Crystal record: Li3PSO3 (Cm)

This crystal was modelled from Ag3PO4 (I-42m) by replacing Ag by Li, then replacing 25% of the O by S in an ordered pattern.

How was it computed?
We optimised the atoms and lattice with plane-wave PBEsol in VASP, keeping the symmetry. We then ran the hybrid HSE06 (VASP) on the result. For comparison we relaxed it with the machine-learned potential MACE-MPA-0.

Computing times, on virtual CPUs of a shared Intel Xeon server
Method | k-points | One run
PBEsol (VASP) | 7×7×7 | 2.3 min on 1 CPU
r2SCAN (VASP) | 7×7×7 | 3.2 min on 2 CPUs
TASK (VASP) | 7×7×7 | 5 min on 1 CPU
HSE06 (VASP) | 4×4×4 | 2 min on 12 CPUs
RPA@r2SCAN (VASP) | n/a | 34 min on 16 CPUs
MACE-MPA-0 | n/a | under 1 s on 1 CPU
One run is the wall time to compute the 8-atom cell from scratch, at fixed geometry with those k-points, plus any analysis of its bands, orbitals and charges, which differs between methods. Semilocal runs correct the energies, forces and stresses of HSE06 (VASP) for a coarse k-mesh, and a single run's time leaves them out. The RPA's time for a cell covers about twenty starts of its program, on the primitive cell and several k-meshes, which count as one run.

A machine-learned potential finds that this structure, once disturbed, distorts and gains at least 20 meV per atom. The formation energy's elemental references include orthorhombic P and the S8 molecule. The HSE06 k-mesh is coarse, which can put its gap about 0.05 eV off.

Where are the atoms?
data_Li3PSO3
_symmetry_space_group_name_H-M 'Cm'
_symmetry_Int_Tables_number 8
_cell_length_a 6.699
_cell_length_b 6.79
_cell_length_c 5.165
_cell_angle_alpha 90
_cell_angle_beta 126.66
_cell_angle_gamma 90
loop_
_atom_site_label
_atom_site_fract_x
_atom_site_fract_y
_atom_site_fract_z
S1 0.8435 0 0.2545
O1 0.3728 0.1898 0.7689
O2 0.383 0 0.2042
P1 0.4647 0 0.9781
Li1 0.0179 0 0.9539
Li2 0.0226 0.2909 0.5357

What is known of its stability?
At 0 K, PBEsol finds it unstable, with imaginary vibration at the zone centre (down to 109i cm⁻¹). The RPA's numerical error is about 5 meV per atom in a crystal with a clear gap and 15 in one without, or at times three times that, so it doesn't resolve smaller differences. In RPA@r2SCAN (VASP), at the PBEsol geometry and so with some strain energy, this crystal's formation energy from the elements is −2.168 eV/atom.

What does the calculation predict?
Band gap (eV): PBEsol gives 4.24, HSE06 gives 5.74
Formation energy (eV/atom): PBEsol gives −2.035, MACE-MPA-0 gives −2.065
Volume per atom (Å³): PBEsol gives 11.78, MACE-MPA-0 gives 12.42
Harmonic-mean electron mass (m_e): PBEsol gives 0.636, HSE06 gives 0.624
Harmonic-mean hole mass (m_e): HSE06 gives 2.06
Mean electronic permittivity: PBEsol gives 3.15

In PBEsol the gap is indirect; the valence edge is mainly S p and O p.